Relaxed structures: AlP

One point defect at a time was put into AlP: Al vacancy; P vacancy; Li interstitial. The perfect cell has 54 atoms. Its lattice was held, and the atoms relaxed.

A neutral Al vacancy in AlP (F-43m), 54-atom cell, spin-polarized, relaxed in r2SCAN (VASP):
{"group": "F-43m", "cell": {"a": 16.418}, "sites": [["Al", "16e", 0.1666, 0.1666, 0.6666], ["Al", "16e", 0.1667, 0.1667, 0.3333], ["Al", "24f", 0, 0, 0.3332], ["Al", "48h", 0.0005, 0.1657, 0.1657], ["P", "4c", 0.25, 0.25, 0.25], ["P", "16e", 0.0833, 0.0833, 0.5833], ["P", "16e", 0.0839, 0.0839, 0.9161], ["P", "24g", 0.0834, 0.25, 0.75], ["P", "48h", 0.0834, 0.0834, 0.2502]]}

A neutral P vacancy in AlP (F-43m), 54-atom cell, spin-polarized, relaxed in r2SCAN (VASP):
{"group": "F-43m", "cell": {"a": 16.418}, "sites": [["Al", "4d", 0.25, 0.25, 0.75], ["Al", "16e", 0.0786, 0.0786, 0.0786], ["Al", "16e", 0.0832, 0.0832, 0.4168], ["Al", "24g", 0.0835, 0.25, 0.25], ["Al", "48h", 0.0834, 0.0834, 0.7502], ["P", "16e", 0.1666, 0.1666, 0.3334], ["P", "16e", 0.1667, 0.1667, 0.6667], ["P", "24f", 0, 0, 0.3332], ["P", "48h", 0.0001, 0.1653, 0.1653]]}

A neutral Li interstitial in AlP (F-43m), 54-atom cell, relaxed in r2SCAN (VASP):
{"group": "F-43m", "cell": {"a": 16.418}, "sites": [["Al", "4b", 0, 0, 0.5], ["Al", "16e", 0.1668, 0.1668, 0.8332], ["Al", "16e", 0.1678, 0.1678, 0.1678], ["Al", "24f", 0, 0, 0.1706], ["Al", "48h", 0.0002, 0.1664, 0.3336], ["Li", "4a", 0, 0, 0], ["P", "4d", 0.25, 0.25, 0.75], ["P", "16e", 0.0832, 0.0832, 0.4168], ["P", "16e", 0.0838, 0.0838, 0.0838], ["P", "24g", 0.0829, 0.25, 0.25], ["P", "48h", 0.0838, 0.0838, 0.7494]]}

A neutral Li interstitial in AlP (F-43m), 54-atom cell, relaxed in PBE (GPAW):
{"group": "F-43m", "cell": {"a": 16.534}, "sites": [["Al", "4b", 0, 0, 0.5], ["Al", "16e", 0.1668, 0.1668, 0.8332], ["Al", "16e", 0.168, 0.168, 0.168], ["Al", "24f", 0, 0, 0.1706], ["Al", "48h", 0.0002, 0.1664, 0.3336], ["Li", "4a", 0, 0, 0], ["P", "4d", 0.25, 0.25, 0.75], ["P", "16e", 0.0832, 0.0832, 0.4168], ["P", "16e", 0.0839, 0.0839, 0.0839], ["P", "24g", 0.0829, 0.25, 0.25], ["P", "48h", 0.0839, 0.0839, 0.7494]]}
